Relaxed structures from a DFT study of interstitial As in GaSb (F-43m)

They can include metastable forms and reference structures, such as a clean host or a free molecule. Learned potentials proposed many of the starting structures, and made any amorphous part.

A periodic cell (AsGa27Sb27, charge +1), relaxed in HSE06:
55
Lattice="9.157 0 -9.157 0 9.157 -9.157 9.157 9.157 0" pbc="T T T"
Sb 13.756 13.8 -16.664
Sb 16.67 16.665 -16.687
Sb 10.299 10.571 -16.55
Ga 9.154 6.075 -15.205
Ga 12.176 9.168 -15.248
Ga 15.218 18.289 -15.208
Sb 7.734 10.607 -13.773
Sb 10.723 7.556 -13.679
Sb 13.693 10.684 -13.712
Sb 16.715 13.755 -13.728
Sb 13.686 16.813 -13.664
Sb 10.657 13.776 -13.64
Ga 6.35 12.257 -12.347
Ga 9.215 9.104 -12.167
Ga 15.192 9.13 -12.182
Ga 12.191 12.205 -12.168
Ga 18.162 12.199 -12.226
Ga 15.216 15.263 -12.178
Ga 3.037 9.236 -12.097
Ga 9.163 15.34 -12.119
Sb 5.009 10.577 -10.906
Sb 10.542 4.557 -10.666
Sb 7.686 7.552 -10.674
Sb 13.708 7.599 -10.623
Sb 10.687 10.669 -10.645
Sb 16.689 10.658 -10.642
Sb 7.671 13.75 -10.636
Sb 13.695 13.753 -10.645
Sb 10.665 16.86 -10.566
Ga 3.824 12.198 -9.308
Ga 3.022 6.107 -9.11
Ga 18.079 9.037 -9.065
Ga 6.238 9.083 -9.116
Ga 12.187 9.133 -9.109
Ga 9.182 12.203 -9.118
Ga 15.18 12.185 -9.127
Ga 6.081 15.214 -9.134
Ga 9.126 6.079 -9.047
Sb 7.511 4.604 -7.61
Sb 10.643 7.644 -7.578
Sb 4.551 7.685 -7.644
Sb 7.664 10.681 -7.59
Sb 13.701 10.659 -7.578
Sb 10.683 13.731 -7.578
Ga 3.032 3.032 -6.058
Ga 6.045 6.171 -6.075
Ga 6.106 12.164 -6.071
Ga 9.046 3.219 -6.009
Ga 12.134 6.142 -6.022
Ga 9.149 9.163 -6.019
Sb 4.617 4.535 -4.572
Sb 7.601 7.638 -4.526
Sb 10.656 10.713 -4.502
Ga 3.125 6.007 -2.997
As 1.78 2.052 -0.657

A periodic cell (AsGa27Sb27, charge -1), relaxed in HSE06:
55
Lattice="9.157 0 -9.157 0 9.157 -9.157 9.157 9.157 0" pbc="T T T"
Ga 18.261 18.243 -18.279
Ga 15.183 15.215 -18.19
Sb 10.654 10.635 -16.805
Sb 13.588 13.697 -16.715
Sb 16.764 16.782 -16.745
Ga 9.133 12.154 -15.289
Ga 12.183 9.145 -15.24
Ga 15.232 12.232 -15.238
Ga 18.267 15.217 -15.215
Sb 14.618 16.246 -14.578
Sb 10.66 7.605 -13.718
Sb 7.666 10.744 -13.662
Sb 13.718 10.667 -13.719
Sb 10.568 13.638 -13.721
Sb 16.848 13.621 -13.653
As 12.61 16.19 -12.7
Ga 6.141 6.09 -12.206
Ga 12.187 6.1 -12.162
Ga 9.154 9.131 -12.176
Ga 15.245 9.147 -12.185
Ga 12.179 12.189 -12.201
Ga 9.116 15.212 -12.16
Sb 4.582 10.662 -10.696
Sb 16.79 10.653 -10.654
Sb 13.723 13.738 -10.703
Sb 10.605 16.788 -10.654
Sb 10.69 4.531 -10.648
Sb 7.623 7.616 -10.649
Sb 13.742 7.608 -10.638
Sb 10.671 10.672 -10.646
Sb 7.575 13.75 -10.6
Ga 15.237 12.218 -9.203
Ga 12.173 15.263 -9.18
Ga 9.159 6.058 -9.122
Ga 6.084 9.139 -9.138
Ga 12.209 9.136 -9.129
Ga 3.074 12.138 -9.142
Ga 9.131 12.196 -9.126
Sb 13.7 10.757 -7.661
Sb 7.597 4.551 -7.619
Sb 4.542 7.616 -7.625
Sb 10.673 7.635 -7.595
Sb 7.587 10.686 -7.608
Sb 10.651 13.76 -7.626
Ga 6.145 0.257 -6.112
Ga 3.032 3.107 -6.11
Ga 6.093 6.111 -6.095
Ga 9.117 9.148 -6.097
Ga 12.074 6.163 -5.917
Sb 4.565 4.596 -4.553
Sb 10.677 10.697 -4.624
Sb 7.62 7.615 -4.545
Ga 2.992 0.098 -3.056
Ga 6.096 3.087 -3.008
Ga 9.205 12.123 -3.019

A periodic cell (AsGa27Sb27, net moment 1 μB), relaxed in HSE06:
55
Lattice="9.157 0 -9.157 0 9.157 -9.157 9.157 9.157 0" pbc="T T T"
Ga 18.264 18.278 -18.267
Ga 15.211 15.242 -18.244
Sb 10.654 10.658 -16.781
Sb 13.661 13.67 -16.779
Sb 16.768 16.793 -16.759
Ga 9.151 12.194 -15.264
Ga 12.184 9.147 -15.242
Ga 15.232 12.203 -15.227
Ga 18.273 15.24 -15.223
Sb 14.586 16.26 -14.548
Sb 10.665 7.613 -13.72
Sb 7.663 10.741 -13.668
Sb 13.716 10.657 -13.71
Sb 16.839 13.633 -13.678
Sb 10.612 13.687 -13.698
As 12.671 16.192 -12.713
Ga 12.184 6.098 -12.175
Ga 9.155 9.135 -12.191
Ga 15.246 9.143 -12.18
Ga 12.194 12.186 -12.195
Ga 9.114 15.241 -12.156
Ga 6.169 6.017 -12.144
Sb 10.674 4.549 -10.658
Sb 7.621 7.633 -10.66
Sb 13.723 7.617 -10.652
Sb 4.585 10.669 -10.682
Sb 10.663 10.677 -10.661
Sb 16.782 10.661 -10.655
Sb 13.71 13.718 -10.659
Sb 7.588 13.738 -10.621
Sb 10.6 16.791 -10.613
Ga 3.037 12.147 -9.157
Ga 15.255 12.212 -9.175
Ga 9.148 6.071 -9.132
Ga 6.078 9.136 -9.133
Ga 12.192 9.139 -9.145
Ga 9.13 12.192 -9.13
Ga 12.174 15.26 -9.142
Sb 13.674 10.755 -7.671
Sb 7.609 4.563 -7.614
Sb 4.549 7.618 -7.611
Sb 10.663 7.64 -7.603
Sb 7.588 10.68 -7.611
Sb 10.639 13.751 -7.619
Ga 6.158 0.268 -6.165
Ga 3.027 3.099 -6.101
Ga 6.091 6.101 -6.089
Ga 12.114 6.068 -6.069
Ga 9.112 9.145 -6.092
Sb 4.559 4.59 -4.556
Sb 10.667 10.69 -4.619
Sb 7.613 7.618 -4.549
Ga 2.945 0.109 -2.997
Ga 6.086 3.079 -3.02
Ga 9.189 12.135 -3.019

A periodic cell (AsGa27Sb27, charge -3), relaxed in HSE06:
55
Lattice="9.157 0 -9.157 0 9.157 -9.157 9.157 9.157 0" pbc="T T T"
Ga 12.197 12.237 -18.265
Ga 15.23 15.225 -18.302
Sb 10.665 10.648 -16.791
Sb 16.86 16.713 -16.845
Sb 13.725 13.77 -16.683
Ga 12.36 15.358 -14.977
Ga 6.695 8.358 -14.606
Sb 7.63 10.657 -13.764
Sb 10.62 13.661 -13.759
Sb 10.603 7.618 -13.714
Sb 13.681 10.667 -13.698
Sb 16.817 13.673 -13.727
Ga 6.516 6.704 -12.872
As 13.272 15.736 -12.571
Ga 12.174 6.081 -12.215
Ga 9.115 15.166 -12.196
Ga 12.347 18.128 -12.222
Ga 9.15 9.23 -12.121
Ga 12.153 12.212 -12.13
Sb 10.634 4.553 -10.684
Sb 7.627 7.634 -10.674
Sb 13.686 7.621 -10.655
Sb 4.533 10.653 -10.66
Sb 16.763 10.654 -10.693
Sb 7.566 13.652 -10.677
Sb 13.741 13.778 -10.742
Sb 10.626 16.739 -10.681
Sb 10.698 10.658 -10.612
Ga 15.18 12.2 -9.265
Ga 12.147 15.142 -9.188
Ga 9.115 6.09 -9.132
Ga 6.069 9.111 -9.146
Ga 9.121 12.159 -9.12
Ga 12.214 9.175 -9.049
Sb 7.578 4.517 -7.673
Sb 10.7 7.512 -7.602
Sb 4.512 7.562 -7.649
Sb 7.606 10.605 -7.591
Sb 13.872 10.66 -7.627
Sb 10.694 13.656 -7.604
Ga 12.206 12.063 -6.17
Ga 9.118 3.011 -6.122
Ga 6.063 6.037 -6.12
Ga 3.026 9.106 -6.082
Ga 9.187 9.077 -6.091
Ga 6.095 12.163 -6.077
Ga 9.172 15.156 -6.136
Sb 13.348 8.772 -5.569
Sb 4.506 4.512 -4.606
Sb 7.6 7.564 -4.583
Sb 10.698 10.597 -4.52
Ga 6.054 2.975 -3.085
Ga 6.078 9.105 -3.056
Ga 9.147 12.128 -3.073
Ga 9.145 9.12 -0.028

A periodic cell (AsGa27Sb27, charge -2, net moment 1 μB), relaxed in HSE06:
55
Lattice="9.157 0 -9.157 0 9.157 -9.157 9.157 9.157 0" pbc="T T T"
Ga 12.203 12.204 -18.283
Ga 15.227 15.225 -18.294
Sb 16.887 16.69 -16.853
Sb 10.678 10.64 -16.782
Sb 13.733 13.729 -16.699
Ga 12.276 15.211 -15.007
Ga 6.677 8.363 -14.661
Sb 7.608 10.65 -13.758
Sb 10.606 7.617 -13.707
Sb 13.692 10.661 -13.69
Sb 10.589 13.608 -13.706
Sb 16.823 13.68 -13.744
Ga 6.508 6.715 -12.897
As 13.239 15.789 -12.645
Ga 12.187 6.1 -12.206
Ga 9.094 15.173 -12.184
Ga 12.203 18.155 -12.209
Ga 9.141 9.216 -12.123
Ga 12.187 12.199 -12.105
Sb 13.771 13.812 -10.772
Sb 10.666 4.559 -10.675
Sb 7.632 7.608 -10.661
Sb 4.526 10.619 -10.68
Sb 16.766 10.668 -10.689
Sb 7.558 13.647 -10.668
Sb 13.698 7.631 -10.643
Sb 10.7 10.652 -10.616
Sb 10.606 16.718 -10.65
Ga 15.181 12.225 -9.274
Ga 12.177 15.141 -9.187
Ga 9.151 6.069 -9.114
Ga 6.068 9.099 -9.146
Ga 9.123 12.154 -9.126
Ga 12.26 9.215 -9.047
Sb 7.583 4.524 -7.662
Sb 4.516 7.565 -7.64
Sb 10.727 7.564 -7.583
Sb 7.602 10.606 -7.6
Sb 13.918 10.687 -7.593
Sb 10.704 13.65 -7.624
Ga 12.233 12.1 -6.173
Ga 9.104 2.994 -6.138
Ga 6.075 6.051 -6.114
Ga 3.032 9.102 -6.068
Ga 9.182 9.106 -6.073
Ga 6.105 12.149 -6.07
Ga 9.204 15.146 -6.139
Sb 13.278 8.699 -5.621
Sb 4.521 4.534 -4.595
Sb 7.608 7.576 -4.579
Sb 10.687 10.66 -4.535
Ga 6.041 2.978 -3.077
Ga 6.09 9.111 -3.046
Ga 9.143 12.167 -3.049
Ga 9.142 9.144 -0.018

A periodic cell (AsGa27Sb27, charge +1), relaxed in DD-RSH-CAM:
55
Lattice="9.157 0 -9.157 0 9.157 -9.157 9.157 9.157 0" pbc="T T T"
Ga 15.23 15.208 -18.289
Sb 13.741 13.8 -16.657
Sb 16.665 16.658 -16.682
Sb 10.299 10.581 -16.551
Ga 12.173 9.174 -15.252
Ga 9.158 6.078 -15.202
Ga 15.217 18.289 -15.206
Sb 7.747 10.601 -13.781
Sb 10.732 7.555 -13.677
Sb 13.693 10.685 -13.714
Sb 16.714 13.758 -13.728
Sb 13.681 16.817 -13.661
Sb 10.659 13.778 -13.633
Ga 6.362 12.26 -12.357
Ga 9.218 9.101 -12.166
Ga 15.189 9.128 -12.184
Ga 12.193 12.203 -12.167
Ga 18.162 12.201 -12.223
Ga 15.213 15.266 -12.178
Ga 3.035 9.238 -12.094
Ga 9.165 15.344 -12.115
Sb 5.019 10.572 -10.918
Sb 10.553 4.552 -10.657
Sb 7.691 7.546 -10.675
Sb 13.707 7.598 -10.623
Sb 10.687 10.669 -10.645
Sb 16.688 10.655 -10.644
Sb 7.672 13.752 -10.634
Sb 13.695 13.753 -10.646
Sb 10.666 16.864 -10.56
Ga 3.822 12.193 -9.313
Ga 3.023 6.105 -9.11
Ga 18.075 9.036 -9.061
Ga 6.242 9.081 -9.117
Ga 12.187 9.134 -9.11
Ga 9.182 12.203 -9.118
Ga 15.178 12.183 -9.13
Ga 9.13 6.075 -9.043
Sb 7.501 4.607 -7.613
Sb 10.642 7.648 -7.578
Sb 4.547 7.691 -7.648
Sb 7.665 10.681 -7.589
Sb 13.7 10.658 -7.577
Sb 10.683 13.732 -7.577
Ga 3.03 3.031 -6.058
Ga 6.039 6.176 -6.076
Ga 6.104 12.165 -6.074
Ga 9.046 3.233 -6.01
Ga 12.129 6.148 -6.019
Ga 9.149 9.164 -6.016
Sb 4.618 4.532 -4.573
Sb 7.602 7.636 -4.526
Sb 10.656 10.715 -4.499
Ga 3.128 6.001 -2.993
As 1.776 2.035 -0.672

A periodic cell (AsGa27Sb27, charge -1), relaxed in DD-RSH-CAM:
55
Lattice="9.157 0 -9.157 0 9.157 -9.157 9.157 9.157 0" pbc="T T T"
Ga 18.26 18.244 -18.28
Ga 15.178 15.214 -18.181
Sb 10.656 10.633 -16.808
Sb 13.575 13.698 -16.711
Sb 16.761 16.785 -16.742
Ga 12.184 9.146 -15.239
Ga 15.229 12.24 -15.238
Ga 18.261 15.216 -15.212
Sb 14.619 16.242 -14.587
Sb 10.659 7.603 -13.72
Sb 7.67 10.745 -13.653
Sb 13.72 10.669 -13.72
Sb 10.565 13.633 -13.723
Sb 16.846 13.619 -13.644
As 12.615 16.175 -12.693
Ga 6.137 6.092 -12.204
Ga 12.186 6.102 -12.161
Ga 9.156 9.127 -12.174
Ga 15.245 9.147 -12.186
Ga 12.18 12.19 -12.202
Ga 9.118 15.21 -12.159
Sb 4.59 10.66 -10.7
Sb 16.79 10.653 -10.655
Sb 13.724 13.735 -10.701
Sb 10.608 16.793 -10.659
Sb 10.691 4.532 -10.646
Sb 7.623 7.616 -10.647
Sb 13.746 7.606 -10.638
Sb 10.673 10.672 -10.647
Sb 7.575 13.755 -10.593
Ga 15.238 12.216 -9.202
Ga 12.174 15.264 -9.184
Ga 9.159 6.059 -9.121
Ga 6.084 9.138 -9.135
Ga 12.209 9.133 -9.131
Ga 3.076 12.134 -9.147
Ga 9.132 12.195 -9.126
Sb 13.692 10.76 -7.663
Sb 7.595 4.552 -7.62
Sb 4.54 7.615 -7.625
Sb 10.674 7.634 -7.596
Sb 7.583 10.69 -7.606
Sb 10.648 13.766 -7.629
Ga 6.141 0.267 -6.11
Ga 9.13 2.993 -6.138
Ga 3.03 3.114 -6.111
Ga 6.094 6.113 -6.095
Ga 9.114 9.147 -6.1
Ga 12.072 6.162 -5.915
Sb 4.565 4.599 -4.553
Sb 10.681 10.693 -4.632
Sb 7.622 7.614 -4.543
Ga 3.004 0.095 -3.065
Ga 0.055 2.962 -3.017
Ga 6.098 3.093 -3.007

A periodic cell (AsGa27Sb27, net moment 1 μB), relaxed in DD-RSH-CAM:
55
Lattice="9.157 0 -9.157 0 9.157 -9.157 9.157 9.157 0" pbc="T T T"
Ga 18.265 18.279 -18.268
Ga 15.209 15.242 -18.237
Sb 10.656 10.656 -16.782
Sb 13.655 13.671 -16.775
Sb 16.765 16.797 -16.755
Ga 9.15 12.191 -15.268
Ga 12.185 9.147 -15.241
Ga 15.231 12.207 -15.226
Ga 18.268 15.24 -15.221
Sb 14.591 16.257 -14.555
Sb 10.664 7.611 -13.723
Sb 7.666 10.743 -13.66
Sb 13.717 10.658 -13.711
Sb 16.839 13.631 -13.672
Sb 10.61 13.683 -13.698
As 12.671 16.175 -12.709
Ga 12.184 6.099 -12.174
Ga 9.158 9.132 -12.189
Ga 15.246 9.143 -12.18
Ga 12.195 12.186 -12.194
Ga 9.116 15.24 -12.156
Ga 6.165 6.02 -12.143
Sb 10.673 4.55 -10.657
Sb 7.62 7.634 -10.659
Sb 13.726 7.614 -10.652
Sb 4.59 10.666 -10.685
Sb 10.664 10.677 -10.661
Sb 16.783 10.659 -10.657
Sb 13.71 13.715 -10.656
Sb 7.588 13.741 -10.617
Sb 10.605 16.793 -10.618
Ga 3.037 12.144 -9.161
Ga 15.256 12.209 -9.175
Ga 9.147 6.072 -9.131
Ga 6.078 9.135 -9.131
Ga 12.192 9.137 -9.148
Ga 9.13 12.192 -9.13
Ga 12.175 15.26 -9.145
Sb 13.665 10.758 -7.675
Sb 7.607 4.563 -7.614
Sb 4.548 7.617 -7.611
Sb 10.663 7.641 -7.604
Sb 7.586 10.683 -7.61
Sb 10.636 13.755 -7.621
Ga 6.155 0.279 -6.164
Ga 3.026 3.106 -6.102
Ga 6.092 6.103 -6.089
Ga 12.112 6.073 -6.064
Ga 9.109 9.144 -6.093
Sb 4.559 4.593 -4.556
Sb 10.67 10.688 -4.628
Sb 7.614 7.616 -4.547
Ga 2.955 0.105 -3.009
Ga 6.087 3.084 -3.018
Ga 9.195 12.13 -3.018

A periodic cell (AsGa27Sb27, charge -3), relaxed in DD-RSH-CAM:
55
Lattice="9.157 0 -9.157 0 9.157 -9.157 9.157 9.157 0" pbc="T T T"
Ga 12.199 12.244 -18.262
Ga 15.225 15.224 -18.306
Sb 16.857 16.717 -16.859
Sb 10.673 10.648 -16.792
Sb 13.722 13.776 -16.678
Ga 12.359 15.359 -14.971
Ga 6.697 8.36 -14.614
Sb 7.621 10.665 -13.776
Sb 10.621 13.659 -13.765
Sb 10.592 7.621 -13.713
Sb 13.678 10.67 -13.695
Sb 16.811 13.665 -13.719
Ga 6.509 6.7 -12.869
As 13.261 15.737 -12.564
Ga 12.172 6.085 -12.218
Ga 9.116 15.164 -12.197
Ga 12.344 18.129 -12.217
Ga 9.139 9.236 -12.122
Ga 12.155 12.22 -12.127
Sb 13.762 13.785 -10.751
Sb 10.636 4.554 -10.684
Sb 7.62 7.629 -10.668
Sb 13.68 7.625 -10.654
Sb 4.529 10.657 -10.657
Sb 16.762 10.651 -10.697
Sb 7.564 13.65 -10.68
Sb 10.624 16.74 -10.682
Sb 10.703 10.656 -10.608
Ga 15.189 12.201 -9.269
Ga 12.15 15.139 -9.196
Ga 9.115 6.087 -9.131
Ga 6.065 9.113 -9.144
Ga 9.122 12.16 -9.118
Ga 12.224 9.18 -9.035
Sb 7.576 4.517 -7.672
Sb 4.508 7.559 -7.65
Sb 10.707 7.503 -7.601
Sb 7.608 10.602 -7.589
Sb 13.907 10.651 -7.617
Sb 10.699 13.655 -7.601
Ga 12.214 12.051 -6.176
Ga 9.12 3.011 -6.131
Ga 6.061 6.037 -6.119
Ga 3.027 9.103 -6.079
Ga 9.194 9.073 -6.091
Ga 6.092 12.161 -6.078
Ga 9.162 15.155 -6.136
Sb 13.339 8.776 -5.569
Sb 4.5 4.511 -4.609
Sb 7.601 7.563 -4.585
Sb 10.703 10.594 -4.517
Ga 6.048 2.975 -3.088
Ga 6.075 9.104 -3.058
Ga 9.15 12.125 -3.07
Ga 9.148 9.127 -0.031

A periodic cell (AsGa27Sb27, charge -2, net moment 1 μB), relaxed in DD-RSH-CAM:
55
Lattice="9.157 0 -9.157 0 9.157 -9.157 9.157 9.157 0" pbc="T T T"
Ga 12.208 12.207 -18.283
Ga 15.221 15.226 -18.297
Sb 16.886 16.693 -16.866
Sb 10.686 10.641 -16.783
Sb 13.731 13.733 -16.696
Ga 12.189 9.099 -15.222
Ga 12.278 15.21 -14.999
Ga 6.676 8.369 -14.671
Sb 7.6 10.66 -13.767
Sb 10.596 7.62 -13.706
Sb 13.688 10.664 -13.687
Sb 10.588 13.604 -13.706
Sb 16.814 13.677 -13.737
Ga 6.497 6.715 -12.894
As 13.225 15.788 -12.635
Ga 12.185 6.105 -12.208
Ga 9.094 15.173 -12.184
Ga 12.201 18.154 -12.211
Ga 9.13 9.22 -12.122
Ga 12.192 12.206 -12.1
Sb 13.794 13.82 -10.782
Sb 10.669 4.559 -10.674
Sb 7.626 7.601 -10.654
Sb 4.522 10.618 -10.682
Sb 16.764 10.665 -10.693
Sb 7.555 13.646 -10.669
Sb 13.693 7.636 -10.641
Sb 10.705 10.65 -10.612
Sb 10.604 16.719 -10.649
Ga 15.187 12.225 -9.277
Ga 12.182 15.137 -9.197
Ga 9.153 6.067 -9.111
Ga 6.063 9.099 -9.145
Ga 9.123 12.155 -9.126
Ga 12.27 9.221 -9.032
Sb 7.58 4.524 -7.663
Sb 4.512 7.562 -7.641
Sb 10.734 7.559 -7.581
Sb 7.604 10.602 -7.6
Sb 13.957 10.675 -7.58
Sb 10.712 13.647 -7.623
Ga 12.244 12.086 -6.177
Ga 9.105 2.994 -6.146
Ga 6.073 6.051 -6.114
Ga 9.188 9.106 -6.072
Ga 6.103 12.146 -6.071
Ga 9.198 15.144 -6.14
Sb 13.264 8.699 -5.625
Sb 4.515 4.534 -4.598
Sb 7.61 7.577 -4.581
Sb 10.689 10.664 -4.532
Ga 6.035 2.979 -3.079
Ga 6.087 9.109 -3.049
Ga 9.142 12.169 -3.045
Ga 9.145 9.153 -0.019

A periodic cell (AsGa27Sb27, charge +1), relaxed in HSE06:
55
Lattice="9.157 0 -9.157 0 9.157 -9.157 9.157 9.157 0" pbc="T T T"
Sb 13.835 13.657 -16.892
Sb 10.752 10.658 -16.817
Sb 16.831 16.833 -16.842
Ga 12.276 15.059 -15.376
Ga 6.128 9.155 -15.268
Ga 9.192 12.129 -15.275
Sb 10.726 7.639 -13.75
Sb 13.786 10.665 -13.754
Sb 10.721 13.647 -13.76
Sb 16.759 13.819 -13.802
Sb 13.919 16.477 -13.84
Sb 7.662 10.642 -13.73
Ga 9.048 3.251 -12.173
Ga 9.2 9.13 -12.205
Ga 12.251 12.157 -12.217
Ga 9.112 15.078 -12.209
Ga 6.182 6.03 -12.091
Sb 10.731 4.612 -10.677
Sb 7.711 7.602 -10.651
Sb 13.782 7.639 -10.694
Sb 10.724 10.653 -10.684
Sb 16.827 10.696 -10.714
Sb 7.6 13.645 -10.669
Sb 13.799 13.635 -10.664
Sb 4.678 10.699 -10.649
Sb 10.669 16.51 -10.611
Ga 12.26 9.138 -9.158
Ga 3.082 12.197 -9.192
Ga 9.195 12.168 -9.167
Ga 6.158 15.264 -9.19
Ga 6.169 2.991 -9.104
Ga 3.204 6.035 -9.131
Ga 9.231 6.091 -9.093
Ga 6.179 9.102 -9.134
Sb 10.67 13.805 -7.709
Sb 7.689 4.549 -7.612
Sb 4.654 7.607 -7.608
Sb 10.786 7.613 -7.592
Sb 7.706 10.651 -7.613
Sb 13.736 10.68 -7.605
Ga 3.107 3.23 -6.218
Ga 6.206 6.101 -6.078
Ga 0.028 6.159 -6.135
Ga 3.107 9.138 -6.118
Ga 9.266 9.131 -6.052
Ga 6.156 12.174 -6.123
Sb 10.472 11.13 -4.793
Sb 4.626 4.615 -4.579
Sb 7.719 7.621 -4.533
As 11.493 7.771 -3.886
Ga 2.922 0.792 -3.195
Ga 6.124 3.033 -3.099
Ga 3.091 6.126 -3.056
Ga 6.15 9.147 -3.063
Ga 0.081 0.026 -0.071
